Relaxed structures: HfTi3O8

One point defect at a time was put into HfTi3O8: O vacancy (site 3 of 3); Hf-on-Ti antisite (site 1 of 2). The perfect cell has 36 atoms. Its lattice was held, and the atoms relaxed.

A neutral O vacancy (site 3 of 3) in HfTi3O8 (C2/m), 36-atom cell, spin-polarized, relaxed in PBEsol (VASP):
35
Lattice="-4.6193 -3.0141 4.6381 4.6502 -3.0141 4.669 0.0154 6.0281 4.6535" pbc="T T T"
Ti -2.271 -1.461 2.353
O -1.435 -0.001 3.285
O 0.938 -1.436 3.659
O 0.961 1.43 3.673
Ti -0.007 0.009 4.605
Hf 0.036 3.028 4.622
Hf 0.014 -3.013 4.664
O 3.771 -1.629 5.619
O -0.97 -1.455 5.574
O -0.891 1.456 5.567
O -0.825 4.626 5.62
O 1.424 -0.1 6.01
O 1.441 -3.023 6.13
O 1.445 3.018 6.127
O -3.199 0.016 6.153
Ti 2.19 1.372 6.87
Ti -2.308 1.622 6.912
Ti 2.348 -1.529 7.023
Ti -2.114 -1.27 7.134
Ti 2.467 4.324 7.133
O -1.464 -3.009 7.753
O 3.242 0.01 7.82
O -1.367 3.033 7.806
O -1.376 0.129 7.945
O 3.194 2.843 7.92
O 0.969 -4.623 8.421
O 0.933 -1.442 8.393
O 0.928 1.422 8.37
O -3.624 1.643 8.429
Ti 4.509 3.001 9.167
Hf 0.019 -3.028 9.321
Ti 0.069 -0.001 9.371
O -0.942 -1.448 10.198
O -0.939 1.467 10.264
O 1.46 0.049 10.702

A neutral Hf-on-Ti antisite (site 1 of 2) in HfTi3O8 (C2/m), 36-atom cell, relaxed in PBEsol (VASP):
36
Lattice="-4.6193 -3.0141 4.6381 4.6502 -3.0141 4.669 0.0154 6.0281 4.6535" pbc="T T T"
O -1.435 0.01 3.265
O 0.961 -1.411 3.708
O 0.891 1.453 3.776
Ti -4.553 -3.026 4.704
Ti 0.015 0 4.654
Hf -0.044 3.02 4.704
O -0.86 -1.453 5.531
O 3.744 -1.589 5.614
O -0.93 1.411 5.599
O -0.937 4.621 5.588
O -3.195 -3.097 6.006
O 1.466 -0.01 6.042
O 1.437 -3.005 6.147
O -3.225 0.093 6.113
O 1.422 2.989 6.148
Ti -2.367 1.611 6.948
Ti 2.34 -4.487 7.013
Hf -2.294 -1.507 6.973
Ti 2.341 -1.507 6.988
Ti 2.341 1.473 6.963
O -1.364 -3.107 7.832
O 3.244 -0.009 7.829
O -1.376 3.039 7.813
O -1.393 0.083 7.939
O 3.226 2.983 7.907
O 0.978 -4.6 8.409
O 0.937 -1.425 8.362
O 0.984 1.407 8.373
O -3.705 1.562 8.372
Ti -0.035 0.012 9.241
Hf 0.031 -3.014 9.307
Hf 0.09 3.009 9.256
O -0.916 -1.429 10.206
O -0.868 1.452 10.227
O 1.47 0.031 10.723
Ti -2.206 1.403 11.651
